Relaxed structures: Pd3Ni5Ge4

One point defect at a time was put into Pd3Ni5Ge4: Ni vacancy (next to 5 Ge, 4 Ni and 4 Pd); C interstitial. The perfect cell has 24 atoms. Its lattice was held, and the atoms relaxed.

Pd3Ni5Ge4 (Pm), relaxed in r2SCAN:
{"group": "Pm", "cell": {"a": 5.054, "b": 3.677, "c": 8.415, "beta": 91.23}, "sites": [["Ge", "1a", 0.2063, 0, 0.114], ["Ge", "1a", 0.7161, 0, 0.3539], ["Ge", "1b", 0.2668, 0.5, 0.6548], ["Ge", "1b", 0.7807, 0.5, 0.8569], ["Ni", "1a", 0.055, 0, 0.8012], ["Ni", "1a", 0.5372, 0, 0.7387], ["Ni", "1b", 0.319, 0.5, 0.9466], ["Ni", "1b", 0.4554, 0.5, 0.2514], ["Ni", "1b", 0.9644, 0.5, 0.2336], ["Pd", "1a", 0.216, 0, 0.4498], ["Pd", "1a", 0.7007, 0, 0.0501], ["Pd", "1b", 0.7822, 0.5, 0.549]]}

Pd3Ni5Ge4 (Pm), relaxed in PBEsol:
{"group": "Pm", "cell": {"a": 5.048, "b": 3.699, "c": 8.226, "beta": 90.78}, "sites": [["Ge", "1a", 0.1999, 0, 0.1135], ["Ge", "1a", 0.7066, 0, 0.3594], ["Ge", "1b", 0.2798, 0.5, 0.6508], ["Ge", "1b", 0.7886, 0.5, 0.8622], ["Ni", "1a", 0.0603, 0, 0.7994], ["Ni", "1a", 0.5462, 0, 0.733], ["Ni", "1b", 0.3196, 0.5, 0.9464], ["Ni", "1b", 0.4495, 0.5, 0.2572], ["Ni", "1b", 0.9572, 0.5, 0.2277], ["Pd", "1a", 0.2055, 0, 0.4482], ["Pd", "1a", 0.6908, 0, 0.0514], ["Pd", "1b", 0.796, 0.5, 0.5508]]}

A neutral Ni vacancy (next to 5 Ge, 4 Ni and 4 Pd) in Pd3Ni5Ge4 (Pm), 24-atom cell, relaxed in r2SCAN:
23
Lattice="-5.0541 3.6768 0.0583 5.0541 3.6768 -0.0583 0.0839 -3.6768 -8.4142" pbc="T T T"
Ni -1.45 -1.76 -7.95
Ni -1.45 1.76 -7.95
Ge 1.146 -1.797 -7.195
Ge 1.146 1.797 -7.195
Ni -0.194 3.677 -6.766
Ni 2.421 0 -6.256
Ni -2.587 0 -6.189
Ge 3.811 1.868 -5.591
Ge -1.243 1.808 -5.532
Pd -3.88 1.813 -4.575
Pd 1.174 1.864 -4.633
Pd -1.061 0 -3.798
Pd -1.098 3.677 -3.819
Ge 1.463 0 -3
Ge 1.407 3.677 -2.946
Ni -2.307 1.794 -2.075
Ni 2.747 1.882 -2.133
Ni 0.176 1.777 -1.954
Ni 0.176 5.577 -1.954
Ge -1.068 3.677 -1.103
Ge 3.995 3.677 -0.91
Pd 1.429 3.677 -0.387
Pd -3.502 3.677 -0.33

A neutral Ni vacancy (next to 5 Ge, 4 Ni and 4 Pd) in Pd3Ni5Ge4 (Pm), 24-atom cell, relaxed in PBEsol:
23
Lattice="-5.0483 3.6994 0.0372 5.0483 3.6994 -0.0372 0.0509 -3.6994 -8.2254" pbc="T T T"
Ni -1.512 -1.804 -7.775
Ni -1.512 1.804 -7.775
Ge 1.061 -1.799 -7.08
Ge 1.061 1.799 -7.08
Ni -0.248 3.699 -6.585
Ni 2.34 0 -6.06
Ni -2.674 0 -6.005
Ge -1.344 1.822 -5.374
Ge 3.704 1.877 -5.412
Pd -3.975 1.836 -4.501
Pd 1.073 1.863 -4.538
Pd -1.019 0 -3.692
Pd -1.044 3.699 -3.714
Ge 1.492 0 -2.961
Ge 1.469 3.699 -2.937
Ni -2.268 1.829 -2.094
Ni 2.781 1.87 -2.131
Ni 0.217 1.813 -1.861
Ni 0.217 5.586 -1.861
Ge -1.028 3.699 -1.025
Ge 4.03 3.699 -0.911
Pd 1.516 3.699 -0.41
Pd -3.463 3.699 -0.344

A neutral C interstitial in Pd3Ni5Ge4 (Pm), 24-atom cell, relaxed in r2SCAN:
25
Lattice="-5.0541 3.6768 0.0583 5.0541 3.6768 -0.0583 0.0839 -3.6768 -8.4142" pbc="T T T"
Ni -1.518 -1.815 -7.811
C 3.58 0 -7.827
Ni -1.519 1.815 -7.809
Ge 1.15 -1.863 -7.188
Ge 1.147 1.863 -7.185
Ni -0.167 -0.001 -6.647
Ni -0.144 3.678 -6.448
Ni 2.462 0 -6.297
Ni -2.641 0 -6.116
Ge 3.749 1.877 -5.409
Ge -1.304 1.8 -5.35
Pd 1.209 1.779 -4.608
Pd -3.846 1.898 -4.551
Pd -0.997 0 -3.737
Pd -0.994 3.677 -3.745
Ge 1.562 3.677 -3.018
Ge 1.577 0 -2.92
Ni 2.861 1.842 -2.089
Ni -2.193 1.834 -2.031
Ni 0.313 1.895 -1.998
Ni 0.312 5.459 -2.003
Ge 4.196 3.676 -1.268
Ge -0.986 3.678 -0.947
Pd 1.485 3.679 -0.419
Pd -3.475 3.675 -0.334

A neutral C interstitial in Pd3Ni5Ge4 (Pm), 24-atom cell, relaxed in PBEsol:
25
Lattice="-5.0483 3.6994 0.0372 5.0483 3.6994 -0.0372 0.0509 -3.6994 -8.2254" pbc="T T T"
Ni -1.561 -1.834 -7.643
C 3.504 0 -7.606
Ni -1.557 1.835 -7.644
Ge 1.056 -1.887 -7.083
Ge 1.055 1.886 -7.084
Ni -0.229 -0.001 -6.509
Ni -0.209 3.7 -6.265
Ni 2.371 0 -6.088
Ni -2.707 0 -5.959
Ge -1.403 1.818 -5.194
Ge 3.646 1.882 -5.23
Pd 1.115 1.805 -4.519
Pd -3.933 1.895 -4.481
Pd -0.937 0.001 -3.662
Pd -0.941 3.699 -3.634
Ge 1.602 3.699 -2.985
Ge 1.616 0 -2.91
Ni 2.895 1.858 -2.086
Ni -2.153 1.842 -2.048
Ni 0.354 1.908 -1.901
Ni 0.354 5.491 -1.9
Ge 4.24 3.7 -1.206
Ge -0.94 3.699 -0.908
Pd -3.404 3.7 -0.365
Pd 1.557 3.698 -0.411
